Tetragonal Co2PtPd5 from first principles

Co2PtPd5 was built from Mn2PtNi5 (P4/mmm; itself made from MnNi3 by substitution) by replacing Ni by Pd, then replacing Mn by Co.

How was it computed?
VASP relaxed the cell in PBEsol, with PBE PAW potentials (Co, Pd, Pt), a 500 eV cutoff, Gaussian smearing of 0.1 eV. A copy was also relaxed with the machine-learned potential PET-OMat-S.

Computing times, on virtual CPUs of a shared Intel Xeon server
Method | k-points | One run
PBEsol (VASP) | 9×9×5 | 3.1 min on 2 CPUs
PET-OMat-S | n/a | under 1 s on 1 CPU
One run is the wall time to compute the 8-atom cell from scratch, at fixed geometry with those k-points, plus any analysis of its bands, orbitals and charges, which differs between methods.

The density of states is a broadened average over interpolated bands, and can be 20% or more from the value at the Fermi level itself. Bulk Co2PtPd5 was computed with parallel spins. At its relaxed geometry under PBEsol, one antiparallel start ends about 85 meV per magnetic atom higher, and no other order was tried.

What does the calculation predict?
Method | Spin moment per atom (μB) | Volume per atom (Å³) | Bulk modulus (GPa) | Density of states at E_F (states/eV per atom)
PBEsol | 0.74 | 13.74 | n/a | 1.50
PET-OMat-S | n/a | 14.42 | 157 | n/a

It has no band gap in PBEsol, and the states at the Fermi level are mainly Co d and Pd d.

What is known of its stability?
At 0 K, PET-OMat-S finds no imaginary vibration in a supercell of 32 atoms.

Where are the atoms?
The crystal is tetragonal (P4/mmm). Its primitive cell in extended XYZ format, in Å:
8
Lattice="0 -2.6874 2.6874 0 2.6874 2.6874 -7.6078 0 0" pbc="T T T"
Co 0 0 0
Co -3.804 0 0
Pd -1.906 1.344 1.344
Pd -1.906 -1.344 1.344
Pd -5.702 1.344 1.344
Pd -3.804 0 2.687
Pd -5.702 -1.344 1.344
Pt 0 0 2.687